Cubic NaInO from first principles

This crystal was modelled from NaLiO (F-43m; itself made from Li2O by substitution) by replacing Li by In.

ABINIT relaxed the cell in PBE, with PseudoDojo v0.4.1 norm-conserving pseudopotentials, a 50 Ha cutoff and 0.1 eV Gaussian smearing. A copy was also relaxed with the machine-learned potential SevenNet-0 and PBEsol (GPAW).

Computing times, on virtual CPUs of a shared server
Method | k-points | One run
PBE (ABINIT) | 12×12×12 | not given
PBEsol (GPAW) | 12×12×12 | 2.4 min on 2 CPUs
r2SCAN+D3(BJ) (GPAW) | 12×12×12 | 8.4 min on 2 CPUs
SevenNet-0 | n/a | under 1 s on 1 CPU
One run is the wall time to compute the 3-atom cell from scratch, at fixed geometry with those k-points, plus any analysis of its bands, orbitals and charges, which differs between methods.

A machine-learned potential finds that this structure, once disturbed, distorts and gains at least 306 meV per atom. The density of states is a broadened average over interpolated bands, and can be 20% or more from the value at the Fermi level itself. The orbitals' densities at the program's own Fermi level add up to more than the PBE density of states. Two such values in three are over 10% too low, and some by half.

data_NaInO
_symmetry_space_group_name_H-M 'F-43m'
_symmetry_Int_Tables_number 216
_cell_length_a 6.128
_cell_length_b 6.128
_cell_length_c 6.128
_cell_angle_alpha 90
_cell_angle_beta 90
_cell_angle_gamma 90
loop_
_atom_site_label
_atom_site_fract_x
_atom_site_fract_y
_atom_site_fract_z
In1 0.25 0.25 0.75
O1 0 0 0
Na1 0.25 0.25 0.25

Method | Formation energy (eV/atom) | Volume per atom (Å³) | Density of states at E_F (states/eV per atom) | Highest phonon at Γ (cm⁻¹)
PBE | −0.624 | 19.18 | 0.11 | n/a
SevenNet-0 | −0.632 | 19.08 | n/a | 167
PBEsol | n/a | 18.02 | 0.14 | n/a

It has no band gap in PBE, and the states at the Fermi level are mainly O p, In s and In p.

At 0 K, local-orbital PBE in the program SIESTA finds it unstable against strain.